Relaxed structures from a DFT study of Sn on B's site in BN (P63/mmc)

They can include metastable forms and reference structures, such as a clean host or a free molecule. Learned potentials proposed many of the starting structures, and made any amorphous part.

A periodic cell (B47N48Sn, net moment 1 μB), relaxed in HSE06:
96
Lattice="3.7508 -6.4965 6.5286 -7.5016 0 6.5286 -5.001 -8.662 0" pbc="T T T"
B -3.707 -9.429 1.643
B -0.004 -2.884 1.616
N -0.001 -1.443 1.562
B -1.292 -0.75 1.564
N -3.587 -8.03 1.679
B -1.256 -5.052 1.734
N -1.253 -3.608 1.698
N -2.528 -1.46 1.717
B -2.428 -7.243 1.808
B -2.502 -2.881 1.768
N -2.503 -5.774 1.851
N -3.747 -3.568 1.882
B -3.748 -4.991 2.002
N -5.021 -5.612 2.134
N -2.501 -11.552 4.738
N 1.249 -5.056 4.74
B -3.756 -12.273 4.771
B -2.503 -10.105 4.839
N -4.999 -11.552 4.87
B -7.499 -10.107 4.925
B -5 -10.107 4.898
N -8.753 -9.385 4.895
N -6.25 -9.386 4.922
N -3.749 -9.387 4.901
N -1.251 -9.388 4.875
B -8.749 -7.944 4.855
B -6.249 -7.941 4.935
B -3.754 -7.941 4.937
B -1.253 -7.942 4.909
N -7.504 -7.221 4.914
N -2.5 -7.221 4.946
N 0 -7.22 4.88
B -7.503 -5.778 4.921
B -0.003 -5.778 4.854
N -1.247 -5.055 4.927
B -6.254 -3.611 4.939
B -1.249 -3.611 4.919
N -5.003 -2.887 4.947
B -4.999 -1.448 4.876
N -5.001 -7.222 4.97
B -5.003 -5.779 4.956
B -2.5 -5.777 4.958
N -6.256 -5.053 4.966
N -3.749 -5.053 4.982
B -3.75 -3.611 4.967
N -2.498 -2.888 4.951
Sn -1.177 -13.48 7.216
N -2.686 -14.519 7.932
N -6.255 -12.273 8.146
B -7.499 -11.555 8.131
N -3.763 -7.925 8.143
B -5.005 -7.21 8.12
N -5.016 -5.772 8.105
N -2.523 -5.778 8.132
B -6.264 -5.05 8.131
B -3.764 -5.06 8.106
N -6.255 -3.612 8.131
N -3.744 -3.624 8.114
B -4.991 -2.913 8.145
B -3.823 -13.729 8.17
B -5.003 -11.548 8.191
N -9.968 -10.151 8.212
N -7.49 -10.116 8.158
N -5.004 -10.104 8.18
B -8.731 -9.4 8.225
B -6.247 -9.386 8.159
B -3.771 -9.358 8.215
N -6.237 -7.943 8.153
N -1.269 -7.934 8.229
B -7.472 -7.219 8.22
B -2.513 -7.216 8.163
B -0.022 -7.221 8.238
N -7.506 -5.776 8.188
N -0.062 -5.779 8.249
B -1.284 -5.052 8.18
N -3.755 -12.266 8.253
B -1.262 -9.364 8.34
N -8.691 -7.956 8.308
N -2.531 -10.054 8.35
B -2.527 -11.481 8.455
N -8.755 -13.728 11.049
B -7.49 -14.451 11.169
B -8.754 -12.264 11.165
B -5.018 -5.79 11.157
N -6.254 -13.718 11.284
B -6.25 -12.272 11.303
N -7.503 -11.551 11.256
B -3.754 -7.947 11.321
N -5.004 -7.224 11.27
N -2.501 -7.222 11.296
N -5.006 -11.553 11.406
B -7.505 -10.105 11.356
B -5.004 -10.109 11.409
N -6.255 -9.387 11.396
N -3.754 -9.385 11.419
B -6.256 -7.944 11.365

A periodic cell (B47N48Sn, atomic moments summing to 0.7 μB), relaxed in r2SCAN+rVV10:
96
Lattice="3.7508 -6.4965 6.5286 -7.5016 0 6.5286 -5.001 -8.662 0" pbc="T T T"
N -0.003 -1.441 1.52
B -1.288 -0.74 1.516
B -3.715 -9.419 1.61
N -3.602 -8.017 1.643
B -0.005 -2.883 1.6
N -1.254 -3.608 1.709
N -2.521 -1.455 1.717
B -2.439 -7.242 1.823
B -1.258 -5.052 1.756
B -2.501 -2.879 1.791
N -2.506 -5.773 1.894
N -3.745 -3.572 1.934
B -3.753 -4.998 2.064
N -5.022 -5.639 2.2
B -3.756 -12.273 4.745
N -2.502 -11.551 4.7
N 1.249 -5.057 4.711
B -2.503 -10.106 4.826
N -4.998 -11.553 4.867
B -7.5 -10.107 4.94
B -5 -10.107 4.902
N -8.754 -9.385 4.902
N -6.25 -9.387 4.935
N -3.749 -9.388 4.905
N -1.251 -9.389 4.871
B -8.75 -7.944 4.853
B -1.252 -7.943 4.919
N -7.505 -7.222 4.925
N 0.001 -7.221 4.882
B -7.504 -5.778 4.936
B -0.002 -5.778 4.851
N -1.246 -5.055 4.942
B -1.249 -3.611 4.931
B -5 -1.448 4.88
B -6.249 -7.942 4.954
B -3.753 -7.942 4.958
N -5.002 -7.223 5.001
N -2.499 -7.222 4.968
B -5.003 -5.78 4.99
B -2.5 -5.777 4.984
N -6.257 -5.054 4.996
N -3.749 -5.054 5.015
B -6.254 -3.612 4.96
B -3.75 -3.61 4.995
N -5.003 -2.887 4.969
N -2.498 -2.889 4.973
Sn -1.18 -13.436 7.175
N -2.68 -14.51 7.848
B -3.814 -13.729 8.148
N -6.254 -12.273 8.136
B -7.499 -11.555 8.117
N -3.76 -7.929 8.137
B -5.003 -7.213 8.11
N -5.016 -5.773 8.089
N -2.519 -5.779 8.118
B -6.265 -5.051 8.121
B -3.763 -5.062 8.086
N -6.256 -3.612 8.115
N -3.746 -3.624 8.097
B -4.992 -2.909 8.13
B -5 -11.55 8.194
N -9.975 -10.145 8.205
N -7.492 -10.115 8.153
N -5.004 -10.105 8.184
B -8.735 -9.398 8.229
B -6.248 -9.387 8.159
B -3.767 -9.363 8.226
N -6.238 -7.943 8.152
N -1.265 -7.937 8.241
B -7.476 -7.221 8.232
B -2.509 -7.219 8.159
B -0.018 -7.221 8.243
N -7.508 -5.777 8.194
B -1.279 -5.054 8.176
N -3.751 -12.267 8.266
N -8.697 -7.954 8.335
N -0.054 -5.779 8.254
N -2.53 -10.061 8.389
B -1.26 -9.368 8.377
B -2.522 -11.492 8.499
N -8.755 -13.729 11.007
B -7.49 -14.453 11.136
B -8.754 -12.264 11.12
B -5.019 -5.791 11.122
N -7.502 -11.55 11.214
N -5.004 -7.225 11.244
N -6.254 -13.719 11.26
B -6.249 -12.272 11.278
B -7.504 -10.106 11.338
B -3.753 -7.948 11.308
N -2.501 -7.223 11.277
N -5.006 -11.553 11.406
B -5.004 -10.109 11.408
N -6.254 -9.387 11.39
N -3.754 -9.385 11.425
B -6.256 -7.944 11.356
